Relaxed structures from a DFT study of As on O's site in HfSiO4 (I41/amd)

They can include metastable forms and reference structures, such as a clean host or a free molecule. Learned potentials proposed many of the starting structures, and made any amorphous part.

A periodic cell (AsHf42O167Si42, atomic moments summing to 0.6 μB), relaxed in r2SCAN:
252
Lattice="-13.1625 0 5.9708 -6.5812 -13.1625 0 3.2906 3.2906 14.927" pbc="T T T"
O -4.504 -8.189 0.332
Si -3.288 -4.952 0.74
O -6.546 -10.062 1.22
As -6.706 -12.829 1.277
O -9.771 -12.731 1.815
O -3.281 -6.163 1.823
O -3.303 -3.741 1.826
Si -6.579 -4.883 2.249
Hf -3.264 -1.673 2.236
Si -6.586 -11.085 2.452
O -7.803 -8.153 2.69
O -5.354 -8.137 2.691
O -1.251 -1.892 2.69
O -5.35 -1.63 2.65
O -11.937 -11.531 3.311
O -7.8 -4.904 3.318
O -5.366 -4.914 3.325
O -5.344 -11.214 3.472
O -7.822 -11.15 3.492
Hf -9.868 -4.941 3.724
Hf -3.297 -4.935 3.735
Si -6.571 -1.64 3.724
Hf -9.875 -11.5 3.758
Si -6.577 -8.151 3.762
O -9.857 -2.872 4.126
O -3.257 -0.429 4.132
O -9.92 -9.432 4.156
O -9.883 -7.005 4.154
O -3.279 -7.001 4.155
O -3.334 -2.869 4.156
O -0.007 -0.414 4.736
O -13.162 -9.49 4.801
O -13.162 -7.074 4.8
O -6.59 -6.944 4.84
O -6.578 -2.85 4.81
O -6.579 -0.43 4.809
O -6.562 -9.347 4.881
Hf -13.176 -11.546 5.231
Si -9.886 -8.221 5.235
Hf -13.163 -5.06 5.185
Hf -6.583 -4.909 5.24
Si -9.862 -1.662 5.21
Si -3.29 -1.642 5.22
Hf -6.583 -11.476 5.291
O -17.68 -11.479 5.598
O -11.101 -11.528 5.643
O -11.096 -4.961 5.633
O -8.662 -4.931 5.637
O -4.511 -4.933 5.643
O -2.074 -4.924 5.64
O -15.252 -11.541 5.65
O -8.67 -11.544 5.683
O -15.235 -8.255 6.298
O -11.099 -8.238 6.316
O -8.667 -8.221 6.312
O -4.496 -8.211 6.315
O -11.088 -1.734 6.276
O -8.658 -1.637 6.302
O -4.508 -1.627 6.302
O -2.075 -1.646 6.301
Hf -13.137 -2.012 6.611
Si -16.49 -11.515 6.713
Si -9.895 -11.528 6.736
Hf -13.169 -8.304 6.719
Hf -6.582 -8.201 6.732
Si -9.877 -4.951 6.715
Si -3.291 -4.931 6.716
Hf -6.582 -1.649 6.717
O -13.167 -10.342 7.134
O -6.588 -10.302 7.146
O -13.167 -6.284 7.142
O -6.586 -6.14 7.145
O -13.166 -3.93 7.107
O -6.586 -3.712 7.137
O -6.588 0.406 7.138
O -0.004 0.42 7.126
O -16.472 -10.3 7.796
O -9.89 -10.308 7.81
O -9.877 -6.165 7.795
O -3.286 -6.147 7.792
O -9.871 -3.739 7.8
O -3.295 -3.717 7.797
O -9.96 0.427 7.795
O -3.319 0.423 7.815
Si -13.17 -11.548 8.222
Hf -16.457 -8.228 8.218
Hf -9.875 -8.234 8.217
Hf -3.287 -8.229 8.195
Si -13.166 -5.094 8.237
Si -6.583 -4.928 8.219
Hf -9.89 -1.665 8.21
Hf -3.293 -1.644 8.21
Si -0.003 1.631 8.214
O -14.382 -8.265 8.63
O -11.946 -8.271 8.638
O -7.8 -8.231 8.625
O -5.364 -8.229 8.624
O -11.929 -1.848 8.63
O -5.371 -1.654 8.622
O -1.219 -1.651 8.614
O -7.808 -1.649 8.624
O -14.391 -11.535 9.288
O -11.954 -11.532 9.299
O -14.381 -4.999 9.301
O -11.946 -5.004 9.297
O -7.799 -4.933 9.295
O -5.365 -4.929 9.291
O -1.219 1.63 9.289
O 1.22 1.632 9.277
Hf -16.454 -11.506 9.727
Si -13.167 -8.253 9.71
Si -6.582 -8.233 9.701
Hf -9.868 -4.944 9.704
Hf -3.29 -4.933 9.692
Si -13.165 -1.695 9.681
Si -6.588 -1.652 9.699
Si 0 -1.656 9.69
Hf -3.292 1.644 9.706
O -16.425 -9.434 10.13
O -9.864 -9.449 10.124
O -9.867 -7.017 10.117
O -3.288 -7.011 10.084
O -9.85 -2.874 10.124
O -3.291 -2.857 10.112
O -9.903 -0.435 10.104
O -3.288 -0.425 10.115
O -13.167 -9.464 10.793
O -6.584 -9.452 10.777
O -13.164 -7.032 10.786
O -6.587 -7.014 10.778
O -13.143 -2.869 10.825
O -6.584 -2.865 10.782
O -6.585 -0.435 10.778
O 0.004 -0.442 10.771
Si -3.286 -8.235 11.145
Si -16.444 -8.216 11.203
Si -9.868 -8.23 11.199
Hf -13.163 -4.944 11.207
Hf -6.582 -4.938 11.195
Si -9.875 -1.648 11.19
Si -3.291 -1.64 11.191
Hf -6.576 1.634 11.2
Hf 0.01 1.636 11.184
O -17.661 -11.548 11.648
O -15.229 -11.531 11.609
O -11.087 -4.946 11.607
O -8.654 -4.948 11.606
O -4.506 -4.914 11.595
O -2.073 -4.915 11.593
O -4.5 1.647 11.608
O -2.066 1.653 11.605
O -4.512 -8.22 12.212
O -15.229 -8.225 12.284
O -11.084 -8.23 12.276
O -8.652 -8.227 12.281
O -11.087 -1.643 12.274
O -8.656 -1.638 12.268
O -4.507 -1.628 12.269
O -2.073 -1.635 12.267
Hf -13.157 -8.236 12.689
Hf -6.584 -8.226 12.679
Si -9.869 -4.945 12.682
Si -3.289 -4.889 12.669
Hf -13.163 -1.656 12.672
Hf -0.003 -1.658 12.673
Hf -6.582 -1.649 12.682
Si -9.853 1.631 12.7
Si -3.28 1.658 12.681
O -13.148 -10.307 13.1
O -6.545 -10.31 13.104
O -13.159 -6.157 13.097
O -6.585 -6.143 13.09
O -13.162 -3.726 13.111
O -6.577 -3.717 13.097
O -6.569 0.424 13.095
O -0.011 0.415 13.076
O -3.289 -3.664 13.741
O -16.435 -10.309 13.764
O -9.863 -10.292 13.764
O -9.867 -6.158 13.766
O -3.289 -6.087 13.755
O -9.868 -3.728 13.756
O -9.844 0.417 13.78
O -3.277 0.446 13.762
Hf -3.292 -8.153 14.032
Hf -9.865 -8.227 14.183
Si -13.16 -4.945 14.181
Si -6.577 -4.933 14.178
Hf -9.872 -1.66 14.174
Hf -3.288 -1.605 14.173
Si -6.564 1.639 14.175
Si 0.012 1.622 14.167
O -5.375 -8.142 14.535
O -14.371 -8.232 14.591
O -11.938 -8.231 14.591
O -7.793 -8.247 14.608
O -11.945 -1.657 14.584
O -7.794 -1.661 14.585
O -5.359 -1.638 14.59
O -1.211 -1.645 14.585
O 1.236 1.524 15.23
O -7.781 1.638 15.247
O -14.377 -4.948 15.258
O -11.943 -4.947 15.258
O -7.794 -4.941 15.255
O -5.363 -4.909 15.261
O -5.349 1.64 15.255
O -1.198 1.66 15.255
Si -13.155 -8.233 15.669
Si -6.553 -8.213 15.664
Hf -9.867 -4.95 15.662
Hf -3.287 -4.817 15.653
Si -6.578 -1.652 15.665
Hf -9.861 1.622 15.656
Hf -3.273 1.666 15.67
O -16.449 -9.46 16.059
O -9.872 -9.441 16.086
O -9.87 -7.016 16.087
O -9.872 -2.888 16.069
O -3.291 -2.794 16.084
O -9.869 -0.46 16.078
O -3.28 -0.388 16.088
O -13.15 -9.452 16.746
O -13.149 -7.017 16.748
O -13.168 -2.873 16.741
O -6.582 -0.436 16.743
O -6.572 -7.004 16.754
O -6.574 -2.865 16.75
Si -9.868 -8.23 17.168
Hf -13.162 -4.946 17.161
Hf -6.575 -4.933 17.173
Si -9.87 -1.679 17.151
Hf -6.572 1.636 17.15
O -11.083 1.588 17.537
O -8.643 1.588 17.53
O -11.088 -4.966 17.572
O -8.654 -4.957 17.567
O -4.497 1.652 17.576
O -15.221 -8.22 18.18
O -11.085 -8.237 18.249
O -11.088 -1.705 18.23
O -8.654 -1.706 18.23
Si -9.869 -4.992 18.641
Si -9.86 1.604 18.606
Hf -13.158 -8.233 18.651
O -13.168 -6.157 19.067
O -13.157 -3.728 19.063
O -6.593 2.852 19.067
O -9.858 0.328 19.649
O -9.852 2.826 19.634
Si -13.163 -4.94 20.149
O -11.942 -1.675 20.555

A periodic cell (AsHf16O63Si16, charge +2, atomic moments summing to 0.7 μB), relaxed in r2SCAN:
96
Lattice="6.5812 -6.5812 5.9708 6.5812 6.5812 5.9708 -6.5812 -6.5812 5.9708" pbc="T T T"
As 0.953 0.16 1.419
O -1.208 -1.659 2.588
O 1.215 -1.449 2.672
Si -0.062 -1.588 3.734
Hf 3.341 1.675 3.796
O 3.285 -2.862 4.126
O 3.296 -0.423 4.131
O 0.01 -2.83 4.765
O -0.042 -0.366 4.792
Hf 0.007 -4.907 5.219
Si 3.28 -1.638 5.213
O 4.524 -4.988 5.624
O -2.132 -4.906 5.59
O 2.083 -4.931 5.626
O 4.543 1.642 5.644
O 2.106 1.608 5.686
O -4.654 -5.058 5.83
O 4.505 -1.656 6.283
O 2.065 -1.638 6.289
Hf 6.462 4.662 6.535
Si -3.264 -4.92 6.731
Si 3.298 -4.95 6.707
Hf -0.009 -1.622 6.698
Hf 6.566 -1.635 6.71
Si 3.33 1.625 6.733
O -0.02 -6.123 7.099
O -0.013 -3.7 7.109
O 6.498 -3.735 7.081
O 6.593 0.379 7.128
O 6.615 2.767 7.107
O -3.222 -6.171 7.797
O 3.322 -6.163 7.788
O -3.279 -3.726 7.807
O 3.304 -3.732 7.775
O 3.338 0.416 7.818
O 3.328 2.851 7.798
Hf -3.202 -8.31 8.21
Hf 3.269 -8.232 8.205
Si 0.004 -4.917 8.189
Hf 3.283 -1.672 8.198
Si 6.593 1.576 8.213
Si 6.659 -4.633 8.402
O -1.2 -8.22 8.609
O 1.223 -8.197 8.603
O 7.777 -1.687 8.63
O -1.231 -1.611 8.576
O 1.212 -1.636 8.602
O 5.355 -1.639 8.615
O -1.203 -4.952 9.279
O 1.228 -4.95 9.26
O 5.382 -4.852 9.336
O 5.373 1.634 9.275
O 7.798 1.642 9.288
O 7.838 -4.533 9.499
Si -0.021 -1.625 9.647
Si 0.019 -8.21 9.676
Hf 3.297 -4.95 9.696
Si 6.558 -1.611 9.71
Hf 3.327 1.611 9.658
Hf 9.844 1.623 9.683
O 3.24 -9.486 10.119
O 3.304 -7.039 10.098
O 3.318 -2.881 10.072
O 9.924 -2.848 10.113
O 9.839 -0.424 10.096
O 3.244 -0.441 10.152
O 0.001 -9.435 10.74
O -0.049 -2.904 10.679
O 0.004 -7.023 10.773
O 6.5 -2.789 10.834
O -0.053 -0.432 10.759
O 6.579 -0.377 10.764
Hf -0.08 -11.44 11.041
Hf 0.032 -5.002 11.147
Si 3.274 -8.253 11.184
Si 3.287 -1.701 11.186
Si 9.833 -1.634 11.172
Hf 6.59 -4.871 11.274
O 2.078 -4.958 11.585
O 4.509 -4.936 11.62
O 11.05 -1.645 12.25
O 2.056 -8.256 12.265
O 4.499 -8.246 12.25
O 2.08 -1.878 12.259
O 4.495 -1.644 12.282
O 8.635 -1.643 12.261
Si 3.285 -4.959 12.677
Hf 6.574 -1.605 12.664
O 6.6 -6.139 13.104
O 6.608 -3.69 13.114
O 3.263 -6.171 13.756
O 3.29 -3.756 13.78
Hf 3.279 -8.228 14.162
Si 6.603 -4.922 14.163
O 5.361 -4.911 15.219
O 7.803 -4.926 15.269

A periodic cell (AsHf42O167Si42, charge +5), relaxed in r2SCAN:
252
Lattice="-13.1625 0 5.9708 -6.5812 -13.1625 0 3.2906 3.2906 14.927" pbc="T T T"
O -4.515 -8.154 0.32
Si -3.281 -4.939 0.724
O -6.448 -10.261 1.231
O -9.527 -12.74 1.718
O -3.287 -6.147 1.819
O -3.282 -3.74 1.836
As -7.683 -12.726 1.998
Si -6.568 -4.919 2.232
Hf -3.421 -1.761 2.257
Si -5.478 -10.21 2.546
O -5.345 -8.43 2.612
O -7.801 -8.068 2.566
O -5.394 -1.635 2.652
O -1.229 -1.341 2.728
O -11.943 -11.555 3.307
O -7.778 -4.958 3.319
O -5.355 -4.963 3.319
O -7.896 -11.796 3.394
Si -6.664 -8.192 3.675
Hf -9.868 -4.914 3.722
Si -6.617 -1.633 3.739
Hf -3.285 -4.96 3.764
Hf -9.977 -11.44 3.864
O -3.317 -7.055 4.11
O -9.855 -6.99 4.141
O -9.855 -2.847 4.14
O -3.268 -2.85 4.125
O -3.374 -0.417 4.098
O -6.488 -9.742 4.16
O -9.818 -9.408 4.154
O -13.143 -9.47 4.809
O -13.165 -7.053 4.807
O -6.551 -7.13 4.846
O -6.577 -2.862 4.798
O 0.129 -0.457 4.841
O -6.6 -0.419 4.819
Hf -6.544 -11.614 5.235
Si -9.827 -8.189 5.236
Hf -13.155 -5.02 5.178
Hf -6.585 -4.908 5.216
Si -9.821 -1.631 5.209
Si -3.287 -1.616 5.21
Hf -13.215 -11.523 5.266
O -8.655 -11.487 5.646
O -11.096 -4.934 5.638
O -8.651 -4.939 5.628
O -4.509 -4.941 5.622
O -2.084 -4.948 5.614
O -17.768 -11.655 5.657
O -11.098 -11.48 5.669
O -15.309 -11.404 5.714
O -15.244 -8.281 6.314
O -4.543 -8.287 6.27
O -11.046 -8.219 6.307
O -8.581 -8.246 6.28
O -11.056 -1.632 6.281
O -8.633 -1.647 6.316
O -4.494 -1.638 6.294
O -2.048 -1.598 6.26
Hf -13.059 -1.883 6.6
Si -16.561 -11.566 6.727
Si -9.861 -11.497 6.748
Hf -13.112 -8.259 6.697
Si -9.869 -4.944 6.708
Si -3.292 -4.935 6.708
Hf -6.554 -1.637 6.723
Hf -6.558 -8.145 6.842
O -6.56 -10.273 7.025
O -13.152 -10.304 7.136
O -13.163 -6.203 7.11
O -6.579 -6.116 7.13
O -13.184 -3.779 7.148
O -6.579 -3.702 7.109
O -6.593 0.438 7.132
O 0.008 0.454 7.124
O -16.957 -10.297 7.795
O -9.863 -10.28 7.812
O -9.851 -6.162 7.787
O -3.306 -6.158 7.772
O -9.885 -3.72 7.782
O -3.28 -3.71 7.775
O -9.818 0.435 7.832
O -3.282 0.439 7.798
Si -13.141 -11.516 8.222
Si -6.567 -11.462 8.181
Hf -9.866 -8.224 8.235
Hf -3.266 -8.226 8.192
Hf -16.337 -8.134 8.169
Si -13.163 -5.024 8.218
Si -6.582 -4.894 8.212
Hf -9.811 -1.679 8.209
Hf -3.28 -1.634 8.208
O -11.984 -1.629 8.536
O -14.358 -8.262 8.619
O -11.934 -8.24 8.614
O -7.778 -8.215 8.642
O -5.358 -8.207 8.639
O -7.782 -1.648 8.63
O -5.354 -1.624 8.615
O -1.204 -1.634 8.611
O -18.434 -11.63 9.29
O -14.384 -11.475 9.27
O -11.933 -11.521 9.301
O -14.393 -4.991 9.271
O -11.946 -4.98 9.279
O -7.8 -4.913 9.284
O -5.366 -4.912 9.278
O -1.199 1.706 9.264
O 1.226 1.701 9.271
Hf -9.848 -11.508 9.708
Si -13.135 -8.251 9.707
Si -6.569 -8.212 9.731
Hf -9.869 -4.96 9.701
Hf -3.292 -4.913 9.672
Si -13.072 -1.653 9.734
Si -6.559 -1.631 9.708
Si 0.005 -1.627 9.706
Hf -16.356 -11.644 9.82
O -16.481 -9.49 10.07
O -9.862 -9.438 10.124
O -9.868 -7.017 10.117
O -3.288 -6.986 10.089
O -9.895 -2.888 10.098
O -3.29 -2.842 10.103
O -9.871 -0.494 10.132
O -3.264 -0.411 10.108
O -13.196 -2.902 10.71
O -13.149 -9.459 10.785
O -6.57 -9.425 10.808
O -13.164 -7.028 10.773
O -6.578 -6.995 10.794
O -6.565 -2.847 10.783
O -6.585 -0.41 10.779
O 0.013 -0.405 10.78
Si -3.296 -8.202 11.148
Si -16.475 -8.277 11.174
Si -9.873 -8.227 11.206
Hf -13.156 -4.972 11.194
Hf -6.591 -4.91 11.185
Si -9.869 -1.711 11.219
Si -3.282 -1.626 11.186
Hf -6.53 1.645 11.223
Hf 0.019 1.654 11.193
O -15.216 -11.56 11.633
O -17.646 -11.549 11.632
O -11.092 -4.945 11.604
O -8.661 -4.939 11.601
O -4.518 -4.923 11.583
O -2.072 -4.896 11.583
O -4.475 1.657 11.615
O -2.037 1.671 11.613
O 2.085 1.695 11.63
O -15.256 -8.249 12.247
O -11.088 -8.225 12.285
O -8.654 -8.223 12.287
O -4.496 -8.202 12.26
O -11.092 -1.694 12.284
O -8.65 -1.675 12.281
O -4.497 -1.612 12.27
O -2.067 -1.626 12.273
Si -3.296 -4.877 12.631
Hf -13.166 -8.232 12.682
Hf -6.605 -8.217 12.653
Si -9.875 -4.942 12.685
Hf -13.151 -1.662 12.734
Hf -6.574 -1.638 12.688
Hf 0.005 -1.635 12.679
Si -9.853 1.627 12.724
Si -3.255 1.672 12.688
O -13.162 -10.3 13.102
O -13.169 -6.155 13.086
O -6.597 -6.165 13.106
O -13.171 -3.724 13.075
O -6.59 -3.717 13.089
O -6.563 0.433 13.106
O 0.032 0.449 13.117
O -6.516 -10.262 13.156
O -3.281 -6.092 13.733
O -3.32 -3.68 13.733
O -16.434 -10.303 13.771
O -9.846 -10.284 13.779
O -9.869 -6.156 13.771
O -9.872 -3.729 13.769
O -9.866 0.415 13.793
O -3.261 0.461 13.775
Hf -3.268 -8.108 14.037
Hf -9.895 -8.214 14.19
Si -13.169 -4.936 14.166
Si -6.613 -4.932 14.16
Hf -9.859 -1.658 14.192
Hf -3.284 -1.591 14.157
Si -6.586 1.649 14.185
Si 0.05 1.658 14.202
O -14.378 -8.219 14.578
O -11.948 -8.223 14.591
O -7.769 -8.238 14.614
O -11.944 -1.635 14.593
O -7.787 -1.631 14.588
O -5.346 -1.638 14.598
O -1.206 -1.63 14.585
O -5.261 -8.118 14.657
O -5.383 -4.956 15.229
O -14.383 -4.929 15.244
O -11.955 -4.928 15.25
O -7.803 -4.937 15.268
O -7.796 1.648 15.272
O 1.274 1.603 15.31
O -5.366 1.658 15.26
O -1.172 1.674 15.297
Hf -3.344 -4.835 15.547
Si -6.553 -8.097 15.63
Si -13.166 -8.214 15.665
Hf -9.891 -4.933 15.661
Si -6.573 -1.623 15.665
Hf -9.866 1.65 15.679
Hf -3.32 1.663 15.657
O -16.45 -9.427 16.066
O -9.879 -9.442 16.098
O -9.875 -7.011 16.096
O -9.871 -2.86 16.079
O -3.236 -2.848 16.077
O -9.865 -0.413 16.112
O -3.274 -0.408 16.089
O -6.584 -2.844 16.743
O -13.166 -9.423 16.756
O -13.163 -7.002 16.752
O -6.594 -7.017 16.814
O -13.164 -2.842 16.754
O -6.576 -0.417 16.758
Hf -13.166 -4.918 17.146
Si -9.892 -8.225 17.173
Hf -6.619 -4.879 17.152
Si -9.866 -1.647 17.162
Hf -6.584 1.658 17.161
O -11.096 -4.961 17.573
O -8.653 -4.946 17.582
O -8.644 1.725 17.612
O -4.519 1.658 17.572
O -15.25 -8.191 18.223
O -8.652 -1.675 18.247
O -11.091 -8.215 18.282
O -11.076 -1.659 18.253
Hf -13.156 -8.213 18.625
Si -9.88 -4.971 18.643
Si -9.864 1.707 18.673
O -13.217 -6.161 19.081
O -13.128 -3.713 19.065
O -6.532 2.893 19.083
O -9.825 0.42 19.707
O -9.885 2.878 19.849
Si -13.173 -4.929 20.138
O -11.923 -1.645 20.57

A periodic cell (AsHf42O167Si42, charge +5), relaxed in r2SCAN:
252
Lattice="-13.1625 0 5.9708 -6.5812 -13.1625 0 3.2906 3.2906 14.927" pbc="T T T"
O -4.485 -8.242 0.309
Si -3.28 -4.913 0.736
O -6.585 -10.271 1.187
O -9.901 -12.744 1.837
O -3.258 -6.131 1.814
O -3.281 -3.703 1.825
Si -6.584 -4.913 2.245
Hf -3.356 -1.64 2.247
O -5.32 -8.047 2.579
O -1.144 -1.599 2.56
O -7.717 -8.507 2.657
O -5.386 -1.636 2.671
Si -6.825 -10.468 2.761
O -11.978 -11.522 3.326
O -7.872 -11.518 3.336
O -5.367 -4.951 3.325
O -7.786 -4.943 3.344
Hf -9.951 -11.53 3.746
Si -6.481 -8.125 3.683
Hf -9.871 -4.942 3.739
Hf -3.284 -4.92 3.731
Si -6.611 -1.637 3.737
O -9.801 -7.039 4.134
O -3.29 -6.99 4.142
O -3.259 -2.845 4.129
O -3.26 -0.431 4.149
O -6.369 -9.707 4.249
O -9.875 -9.466 4.153
O -9.914 -2.855 4.184
O -13.163 -9.469 4.812
O -13.158 -7.052 4.804
O -6.595 -2.856 4.817
O -6.604 -0.43 4.826
O -6.601 -7.101 4.877
O -0.097 -0.422 4.851
Hf -13.166 -11.527 5.229
Si -9.833 -8.248 5.231
Hf -13.162 -5.031 5.176
Hf -6.581 -4.897 5.229
Si -3.268 -1.647 5.233
Si -9.92 -1.637 5.257
Hf -6.662 -11.628 5.375
O -15.272 -11.531 5.639
O -11.112 -11.538 5.646
O -11.093 -4.976 5.64
O -8.654 -4.946 5.645
O -4.514 -4.92 5.631
O -2.076 -4.919 5.624
O -17.797 -11.475 5.739
O -8.68 -11.51 5.678
O -8.593 -8.298 6.289
O -15.221 -8.239 6.299
O -11.054 -8.224 6.307
O -4.567 -8.232 6.285
O -2.051 -1.659 6.309
O -8.694 -1.632 6.346
O -4.494 -1.643 6.295
O -11.154 -1.658 6.371
Hf -13.31 -1.904 6.565
Si -9.912 -11.524 6.744
Si -16.475 -11.38 6.662
Hf -13.136 -8.26 6.71
Si -9.874 -4.986 6.714
Si -3.292 -4.925 6.708
Hf -6.536 -1.633 6.702
Hf -6.585 -8.117 6.87
O -13.175 -10.316 7.132
O -6.583 -10.275 7.069
O -13.167 -6.198 7.111
O -13.126 -3.779 7.145
O -6.59 -3.687 7.127
O -6.599 0.422 7.135
O -6.59 -6.1 7.151
O -0.009 0.453 7.174
O -10.174 0.417 7.709
O -16.423 -10.303 7.844
O -9.909 -10.303 7.809
O -9.847 -6.185 7.802
O -3.306 -6.147 7.78
O -9.891 -3.757 7.8
O -3.288 -3.713 7.793
As -11.99 0.301 7.798
O -3.304 0.422 7.809
Si -13.155 -11.526 8.214
Si -6.59 -11.456 8.23
Hf -16.395 -8.159 8.187
Hf -9.887 -8.25 8.23
Hf -3.28 -8.212 8.208
Si -13.153 -5.02 8.219
Si -6.586 -4.879 8.232
Hf -9.703 -1.802 8.247
Hf -3.27 -1.646 8.225
O -14.371 -8.238 8.623
O -11.946 -8.248 8.623
O -7.747 -1.644 8.631
O -5.34 -1.63 8.618
O -1.196 -1.643 8.624
O -7.796 -8.202 8.655
O -5.375 -8.189 8.659
O -11.878 -1.288 8.75
O -18.576 -11.621 9.077
O -14.403 -11.554 9.267
O -11.961 -11.514 9.305
O -14.371 -4.964 9.283
O -11.93 -4.983 9.278
O -7.808 -4.893 9.299
O -5.368 -4.906 9.297
O -1.231 1.706 9.285
O 1.207 1.702 9.294
Si -13.159 -8.246 9.707
Hf -9.864 -4.985 9.737
Hf -3.288 -4.912 9.681
Si -13.236 -1.618 9.742
Si -6.524 -1.63 9.725
Si 0.017 -1.632 9.711
Hf -3.299 1.645 9.714
Hf -16.343 -11.436 9.809
Si -6.588 -8.199 9.752
O -16.492 -9.413 10.123
O -9.879 -9.444 10.123
O -9.88 -7.024 10.124
O -3.287 -6.985 10.102
O -9.875 -2.843 10.105
O -3.28 -2.846 10.115
O -9.799 -0.399 10.08
O -3.278 -0.418 10.12
O -13.121 -2.873 10.715
O -13.186 -9.461 10.783
O -6.591 -9.419 10.812
O -13.162 -7.026 10.78
O -6.597 -6.981 10.813
O -6.562 -2.845 10.795
O -6.57 -0.411 10.789
O 0.02 -0.408 10.775
Si -16.481 -8.191 11.208
Si -9.887 -8.235 11.21
Si -3.297 -8.204 11.163
Hf -13.159 -4.971 11.189
Hf -6.579 -4.912 11.216
Si -9.86 -1.608 11.19
Si -3.283 -1.631 11.2
Hf -6.547 1.643 11.235
Hf -0.022 1.661 11.204
O -17.692 -11.535 11.564
O -15.256 -11.471 11.623
O -11.085 -4.937 11.601
O -8.656 -4.937 11.614
O -4.502 -4.898 11.595
O -2.058 -4.912 11.593
O -4.509 1.655 11.618
O -2.084 1.659 11.61
O 2.054 1.712 11.623
O -11.104 -1.596 12.235
O -15.266 -8.215 12.281
O -11.103 -8.231 12.281
O -8.669 -8.218 12.288
O -4.513 -8.192 12.262
O -8.657 -1.631 12.279
O -4.5 -1.625 12.281
O -2.069 -1.629 12.28
Si -3.279 -4.873 12.646
Si -16.493 -11.506 12.699
Hf -13.168 -8.231 12.69
Hf -6.626 -8.213 12.697
Si -9.874 -4.928 12.692
Hf -13.15 -1.684 12.743
Hf -6.574 -1.639 12.705
Hf -0.003 -1.642 12.682
Si -3.292 1.667 12.696
O -13.173 -10.301 13.111
O -6.614 -10.286 13.113
O -13.169 -6.155 13.087
O -6.542 -6.152 13.132
O -13.155 -3.727 13.076
O -6.577 -3.714 13.11
O -6.601 0.437 13.106
O -0.034 0.436 13.093
O -3.295 -6.093 13.74
O -16.503 -10.285 13.76
O -9.882 -10.285 13.778
O -9.875 -6.14 13.776
O -9.881 -3.703 13.758
O -3.268 -3.681 13.754
O -9.899 0.44 13.767
O -3.299 0.452 13.776
Hf -3.352 -8.102 14.048
Hf -9.881 -8.214 14.189
Si -13.163 -4.941 14.168
Si -6.568 -4.925 14.197
Hf -9.856 -1.641 14.183
Hf -3.293 -1.591 14.173
Si -6.604 1.648 14.194
Si -0.074 1.648 14.167
O -14.386 -8.232 14.589
O -11.953 -8.226 14.591
O -7.772 -8.213 14.592
O -11.938 -1.647 14.584
O -7.794 -1.638 14.607
O -5.362 -1.626 14.6
O -1.215 -1.645 14.599
O -5.305 -8.275 14.657
O -14.378 -4.926 15.245
O 1.163 1.625 15.237
O -11.95 -4.927 15.252
O -7.787 -4.926 15.275
O -5.348 -4.908 15.283
O -7.82 1.648 15.276
O -5.393 1.641 15.277
O -1.254 1.647 15.279
Hf -3.26 -4.838 15.577
Si -13.168 -8.229 15.662
Si -6.573 -8.235 15.688
Hf -9.877 -4.929 15.658
Si -6.575 -1.643 15.686
Hf -9.885 1.657 15.678
Hf -3.33 1.665 15.675
O -16.456 -9.426 16.075
O -9.885 -9.438 16.089
O -9.874 -7.003 16.087
O -9.864 -2.856 16.075
O -3.337 -2.847 16.096
O -9.879 -0.412 16.104
O -3.292 -0.41 16.098
O -13.172 -7.015 16.748
O -13.174 -9.439 16.762
O -6.572 -7.015 16.762
O -6.554 -2.866 16.767
O -13.156 -2.849 16.756
O -6.587 -0.433 16.782
Hf -13.155 -4.923 17.142
Si -9.891 -8.221 17.159
Hf -6.626 -4.941 17.165
Si -9.87 -1.647 17.159
Hf -6.604 1.639 17.179
O -11.087 -4.957 17.569
O -8.651 -4.95 17.581
O -8.672 1.697 17.61
O -4.541 1.657 17.599
O -15.261 -8.209 18.248
O -11.104 -8.23 18.248
O -11.083 -1.676 18.246
O -8.655 -1.672 18.25
Hf -13.153 -8.231 18.59
Si -9.876 -4.974 18.646
Si -9.897 1.704 18.663
O -13.164 -6.185 19.08
O -13.14 -3.726 19.058
O -6.641 2.887 19.126
O -9.923 0.41 19.688
O -9.901 2.87 19.841
Si -13.137 -4.942 20.128
O -11.929 -1.621 20.56
